Monoclinic Ti3Ni3PtSb4 from first principles

Ti3Ni3PtSb4 was derived from Ti3Pt4Bi4 (I-42m) by replacing 75% of the Pt by Ni in an ordered pattern, then replacing Bi by Sb.

How was it computed?
The geometry is from r2SCAN (VASP, 450 eV cutoff) under symmetry constraints. Single-point runs followed with G0W0@r2SCAN (VASP). Values from PBEsol (VASP) follow a separate relaxation.

Computing times, on virtual CPUs of a shared Intel Xeon server
Method | k-points | One run
r2SCAN (VASP) | 5×5×5 | not given
r2SCAN (GPAW) | 5×5×5 | 33 min on 8 CPUs
PBEsol (VASP) | 5×5×5 | not given
mBJ (VASP) | 5×5×5 | not given
HSE06 (VASP) | 3×3×3 | not given
G0W0@r2SCAN (VASP) | 2×2×2 | not given
One run is the wall time to compute the 11-atom cell from scratch, at fixed geometry with those k-points, plus any analysis of its bands, orbitals and charges, which differs between methods.

The G0W0@r2SCAN gap is rough, as its basis and k-mesh aren't fully converged. The properties listed below are for a state with no moment on Ni. Spin-orbit coupling is left out of the properties listed below, though the crystal holds Pt and Sb.

Where are the atoms?
The crystal is monoclinic (Cm). Its primitive cell in fractional coordinates:
a, b, c = 7.277, 7.194, 7.249 Å; α, β, γ = 131.2°, 131.5°, 71.12°
Ti 0.9939 0.9989 0
Ti 0.2498 0.7452 0.4927
Ti 0.7571 0.2525 0.5073
Ni 0.8969 0.3625 0
Ni 0.6336 0.6336 0.5278
Ni 0.1058 0.1058 0.4722
Pt 0.3651 0.892 0
Sb 0.9831 0.4896 0.4793
Sb 0.5038 0.0104 0.5207
Sb 0.2624 0.2781 0
Sb 0.7485 0.7314 0

What does the calculation predict?
Band gap (eV): r2SCAN gives 0.55, G0W0@r2SCAN gives 0.78, PBEsol gives 0.42
Formation energy (eV/atom): r2SCAN gives −0.686, PBEsol gives −0.628
Volume per atom (Å³): r2SCAN gives 19.05, PBEsol gives 18.69
Harmonic-mean electron mass (m_e): r2SCAN gives 0.831, PBEsol gives 0.826

In r2SCAN the gap is indirect; the conduction edge is mainly Ni d and Ti d. evGW0@r2SCAN in the program VASP has no result, as its cycles of GW didn't settle.

What is known of its stability?
At 0 K, the machine-learned potential SevenNet-0 finds no imaginary vibration at the zone centre.